Magnetic moments of MgMnSi2O6 (C2/c)

The starting structure is Materials Project mp-1248625.

VASP relaxed the atoms and the lattice in PBE+U, with PBE PAW potentials (O, Mg, Si, Mn_pv), a 520 eV cutoff, Gaussian smearing of 0.05 eV, U = 3.9 eV on Mn d and 4×4×5 k-points along the computed cell's own vectors. r2SCAN was run once at that geometry, with no U, from the same starting spins. The spins are collinear and spin–orbit coupling is left out, so no moment has an orbital part. An atom's moment is the part within a sphere round it, so the atoms' moments needn't add up to the cell's. In a test, such moments on V to Ni lay typically 0.2 to 0.4 μB from measured ordered moments. In a test, a search of spin orders like the one below ended with antiparallel spins for three in four known antiferromagnets, and with parallel ones for seven in eight ferromagnets.

Computing times, on virtual CPUs of a shared Intel Xeon server
Method | k-points | Work | Runs | Total CPU time
PBE+U (VASP) | 4×4×5 | 1 cell of 20 atoms, relaxed | 5 | 62 min
r2SCAN (VASP) | 4×4×5 | 1 cell of 20 atoms, fixed geometry | 1 | 27 min
A total includes any relaxation, mostly from another method's geometry, and further runs for band edges, spin states, other properties or references, whose cells and meshes can differ.

The PBE+U formation energy is against the pure elements, each relaxed by the same method but with no U on Mn. It includes the fitted corrections of Wang et al. (2021) that the Materials Project uses: −0.687 eV for each O and −1.668 eV for each Mn. In a test on known compounds, such values lay typically 0.05 eV per atom from measured enthalpies, and over 0.18 in one case of ten. It doesn't show whether the crystal is stable against other compounds.

The crystal is monoclinic (C2/c). Its 20-atom cell in fractional coordinates:
a, b, c = 6.889, 6.889, 5.451 Å; α, β, γ = 106.74°, 106.74°, 82.94°
O 0.319 0.3711 0.1237
O 0.6289 0.681 0.3763
O 0.681 0.6289 0.8763
O 0.3711 0.319 0.6237
O 0.6194 0.1446 0.3596
O 0.8554 0.3806 0.1404
O 0.3806 0.8554 0.6404
O 0.1446 0.6194 0.8596
O 0.0249 0.22 0.6759
O 0.78 0.9751 0.8241
O 0.22 0.0249 0.1759
O 0.9751 0.78 0.3241
Mg 0.7434 0.2566 0.75
Mg 0.2566 0.7434 0.25
Si 0.3807 0.2065 0.3092
Si 0.7935 0.6193 0.1908
Si 0.2065 0.3807 0.8092
Si 0.6193 0.7935 0.6908
Mn 0.1031 0.8969 0.75
Mn 0.8969 0.1031 0.25

Spin moments in μB, in the same order of atoms:
PBE+U: 0.00 0.00 0.00 0.00 −0.02 −0.02 0.02 0.02 0.00 0.00 0.00 0.00 0.00 0.00 0.00 0.00 0.00 0.00 4.64 −4.64
r2SCAN: 0.00 0.00 0.00 0.00 −0.03 −0.03 0.03 0.03 0.00 0.00 0.00 0.00 0.00 0.00 0.00 0.00 0.00 0.00 4.57 −4.57

Property | Method and value
Net spin moment of the 20-atom cell | PBE+U gives 0.00 μB, r2SCAN gives 0.00 μB
Formation energy | PBE+U gives −3.001 eV/atom
Volume | PBE+U gives 11.85 Å³ per atom

In PBE+U the state given has antiparallel spins that cancel, and a gap at the computed k-points. Its spins started with sizes of 5 μB on Mn. The crystal was first relaxed from a start with parallel spins, and one other pattern of signs was then tried at that geometry. That lay 6 meV per atom of Mn below the first state, so it was relaxed in its turn and is the one given. The first had parallel spins, with a net moment of 10.00 μB for this cell. So small a difference leaves the true order open. The relaxation kept the symmetry of the atoms and their starting spins. Any distortions of under 0.02 Å were then averaged out.